Relaxed structures: InGaAl2N4

In InGaAl2N4, every Ga atom was replaced by B, Sc or Y. Each began in the structure of InGaAl2N4, and the atoms and the lattice relaxed within its symmetry.

InBAl2N4 (P3m1), unstable to distortion according to a learned potential, relaxed in PBE (VASP):
{"group": "P3m1", "cell": {"a": 3.121, "c": 10.216}, "sites": [["Al", "1c", "2/3", "1/3", 0.5272], ["Al", "1c", "2/3", "1/3", 0.9707], ["B", "1a", 0, 0, 0.7656], ["In", "1a", 0, 0, 0.2531], ["N", "1a", 0, 0, 0.4661], ["N", "1a", 0, 0, 0.9119], ["N", "1c", "2/3", "1/3", 0.1523], ["N", "1c", "2/3", "1/3", 0.7131]]}

InScAl2N4 (P3m1), held on the lattice of InGaAl2N4, relaxed in PBE (VASP):
{"group": "P3m1", "cell": {"a": 3.251, "c": 10.665}, "sites": [["Al", "1c", "2/3", "1/3", 0.5064], ["Al", "1c", "2/3", "1/3", 0.997], ["In", "1a", 0, 0, 0.2533], ["N", "1a", 0, 0, 0.4576], ["N", "1a", 0, 0, 0.9457], ["N", "1c", "2/3", "1/3", 0.1712], ["N", "1c", "2/3", "1/3", 0.6803], ["Sc", "1a", 0, 0, 0.7485]]}
